Relaxed structures: Ni3Fe

Biaxial strain was applied to Ni3Fe in the (001) plane. Positive strain is tensile. Indices refer to the conventional cell of the ordered crystal (Pmmn). On the hexagonal axes of the simpler crystal in which Fe and Ni aren't told apart, (001) is of the type {10-10}. The atoms and the rest of the lattice relaxed, so that the only stress is the imposed one.

Ni3Fe (Pmmn), +1% biaxial strain in the (001) plane, spin-polarized, relaxed in PBE (VASP):
{"group": "Pmmn", "origin": 2, "cell": {"a": 4.099, "b": 5.076, "c": 4.315}, "sites": [["Fe", "2b", 0.25, 0.75, 0.1683], ["Ni", "2a", 0.25, 0.25, 0.1719], ["Ni", "4e", 0.25, 0.5019, 0.6691]]}

Ni3Fe (Pmmn), +2% biaxial strain in the (001) plane, spin-polarized, relaxed in PBE (VASP):
{"group": "Pmmn", "origin": 2, "cell": {"a": 4.139, "b": 5.126, "c": 4.282}, "sites": [["Fe", "2b", 0.25, 0.75, 0.17], ["Ni", "2a", 0.25, 0.25, 0.1738], ["Ni", "4e", 0.25, 0.502, 0.6708]]}

Ni3Fe (Pmmn), +3% biaxial strain in the (001) plane, spin-polarized, relaxed in PBE (VASP):
{"group": "Pmmn", "origin": 2, "cell": {"a": 4.18, "b": 5.177, "c": 4.251}, "sites": [["Fe", "2b", 0.25, 0.75, 0.1718], ["Ni", "2a", 0.25, 0.25, 0.1757], ["Ni", "4e", 0.25, 0.5021, 0.6724]]}

Ni3Fe (Pmmn), +3% biaxial strain in the (001) plane, other dimensions held, spin-polarized, relaxed in PBE (VASP):
{"group": "Pmmn", "origin": 2, "cell": {"a": 4.18, "b": 5.177, "c": 4.35}, "sites": [["Fe", "2b", 0.25, 0.75, 0.1693], ["Ni", "2a", 0.25, 0.25, 0.1733], ["Ni", "4e", 0.25, 0.5023, 0.6701]]}
